Computed properties of Ca4IrCu (C2/c)

The starting structure is a calculated one from the Alexandria database (agm005859025).

Our DFT code relaxed the cell in r2SCAN, with our DFT code's soft PAW datasets, plane waves to 500 eV, Gaussian smearing of 0.1 eV. That geometry also served for the hybrid HSE06 (our DFT code). A copy was also relaxed with PBEsol (our DFT code) and the machine-learned potential PET-OMAD-S.

Computing times, on virtual CPUs of a shared AMD EPYC server
Method | k-points | One run
r2SCAN (our DFT code) | 5×5×6 | 2.6 min on 1 CPU
r2SCAN (VASP) | 5×5×6 | not given
PBEsol (our DFT code) | 5×5×6 | 82 s on 1 CPU
r2SCAN+D3(BJ)-ATM+SOC (our DFT code) | 5×5×6 | 1.7 min on 4 CPUs
HSE06 (our DFT code) | 5×5×6 | 72 s on 12 CPUs
HISS (our DFT code) | 5×5×6 | 55 s on 12 CPUs
PET-OMAD-S | n/a | under 1 s on 1 CPU
One run is the wall time to compute the 12-atom cell from scratch, at fixed geometry with those k-points, plus any analysis of its bands, orbitals and charges, which differs between methods.

HSE06 tends to make a metal's bands too wide and its moments too large, so a GGA is often nearer to measurement. The density of states is a broadened average over interpolated bands, and can be 20% or more from the value at the Fermi level itself.

The crystal is monoclinic (C2/c). Its primitive cell in fractional coordinates:
a, b, c = 8.177, 8.177, 6.408 Å; α, β, γ = 107.97°, 107.97°, 111.17°
Ca 0.9489 0.2916 0.0918
Ca 0.0511 0.7084 0.9082
Ca 0.7084 0.0511 0.4082
Ca 0.2916 0.9489 0.5918
Ca 0.7676 0.6455 0.2735
Ca 0.2324 0.3545 0.7265
Ca 0.3545 0.2324 0.2265
Ca 0.6455 0.7676 0.7735
Cu 0.3624 0.6376 0.25
Cu 0.6376 0.3624 0.75
Ir 0.9989 0.0011 0.25
Ir 0.0011 0.9989 0.75

At 0 K, PBEsol finds no imaginary vibration at the zone centre, though PET-OMAD-S finds almost no stiffness against one strain.

Property | Method and value
Formation energy (eV/atom) | r2SCAN gives −0.214, PBEsol gives −0.181, PET-OMAD-S gives −0.186
Volume per atom (Å³) | r2SCAN gives 27.90, PBEsol gives 26.87, PET-OMAD-S gives 26.90
Bulk modulus (GPa) | PBEsol gives 34
Density of states within 0.4 eV of E_F (states/eV per atom) | r2SCAN gives 0.50, HSE06 gives 0.43, PBEsol gives 0.53
Shear modulus (GPa) | PBEsol gives 14
Debye temperature from elasticity (K) | PBEsol gives 203

It has no band gap in r2SCAN. It has none in HSE06 or HISS either.